Relaxed structures: Cr3PtN

In Cr3PtN, a fraction x of the Pt atoms was replaced by Pd. Every composition used one cell of 10 atoms with 2 of these sites, and the atoms and the lattice relaxed.

Cr3PtN (Pm-3m), not the ground state, relaxed in LDA (VASP) (doubtful):
{"group": "Pm-3m", "cell": {"a": 3.771}, "sites": [["Cr", "3c", 0, 0.5, 0.5], ["N", "1b", 0.5, 0.5, 0.5], ["Pt", "1a", 0, 0, 0]]}

Cr3PtN (Pm-3m), not the ground state, relaxed in MS-B86bl (VASP) (doubtful):
{"group": "Pm-3m", "cell": {"a": 3.807}, "sites": [["Cr", "3c", 0, 0.5, 0.5], ["N", "1b", 0.5, 0.5, 0.5], ["Pt", "1a", 0, 0, 0]]}

Cr3PtN (Pm-3m), not the ground state, relaxed in revTPSS (VASP) (doubtful):
{"group": "Pm-3m", "cell": {"a": 3.8}, "sites": [["Cr", "3c", 0, 0.5, 0.5], ["N", "1b", 0.5, 0.5, 0.5], ["Pt", "1a", 0, 0, 0]]}

Cr6PdPtN2 (Fm-3m), relaxed in PBEsol (our DFT code):
{"group": "Fm-3m", "cell": {"a": 7.574}, "sites": [["Cr", "24d", 0, 0.25, 0.25], ["N", "8c", 0.25, 0.25, 0.25], ["Pd", "4a", 0, 0, 0], ["Pt", "4b", 0, 0, 0.5]]}

Cr6PdPtN2 (Fm-3m), relaxed in LDA (VASP):
{"group": "Fm-3m", "cell": {"a": 7.538}, "sites": [["Cr", "24d", 0, 0.25, 0.25], ["N", "8c", 0.25, 0.25, 0.25], ["Pd", "4a", 0, 0, 0], ["Pt", "4b", 0, 0, 0.5]]}

Cr6PdPtN2 (Fm-3m), relaxed in MS-B86bl (VASP):
{"group": "Fm-3m", "cell": {"a": 7.617}, "sites": [["Cr", "24d", 0, 0.25, 0.25], ["N", "8c", 0.25, 0.25, 0.25], ["Pd", "4a", 0, 0, 0], ["Pt", "4b", 0, 0, 0.5]]}

Cr6PdPtN2 (Fm-3m), relaxed in revTPSS (VASP):
{"group": "Fm-3m", "cell": {"a": 7.599}, "sites": [["Cr", "24d", 0, 0.25, 0.25], ["N", "8c", 0.25, 0.25, 0.25], ["Pd", "4a", 0, 0, 0], ["Pt", "4b", 0, 0, 0.5]]}

Cr6PdPtN2 (Fm-3m), relaxed in HSE06 (our DFT code):
{"group": "Fm-3m", "cell": {"a": 7.584}, "sites": [["Cr", "24d", 0, 0.25, 0.25], ["N", "8c", 0.25, 0.25, 0.25], ["Pd", "4a", 0, 0, 0], ["Pt", "4b", 0, 0, 0.5]]}

Cr3PdN (Pm-3m), relaxed in r2SCAN (our DFT code):
{"group": "Pm-3m", "cell": {"a": 3.806}, "sites": [["Cr", "3c", 0, 0.5, 0.5], ["N", "1b", 0.5, 0.5, 0.5], ["Pd", "1a", 0, 0, 0]]}

Cr3PdN (Pm-3m), relaxed in PBEsol (our DFT code):
{"group": "Pm-3m", "cell": {"a": 3.786}, "sites": [["Cr", "3c", 0, 0.5, 0.5], ["N", "1b", 0.5, 0.5, 0.5], ["Pd", "1a", 0, 0, 0]]}

Cr3PdN (Pm-3m), relaxed in LDA (VASP):
{"group": "Pm-3m", "cell": {"a": 3.766}, "sites": [["Cr", "3c", 0, 0.5, 0.5], ["N", "1b", 0.5, 0.5, 0.5], ["Pd", "1a", 0, 0, 0]]}

Cr3PdN (Pm-3m), relaxed in HSE06 (our DFT code):
{"group": "Pm-3m", "cell": {"a": 3.791}, "sites": [["Cr", "3c", 0, 0.5, 0.5], ["N", "1b", 0.5, 0.5, 0.5], ["Pd", "1a", 0, 0, 0]]}
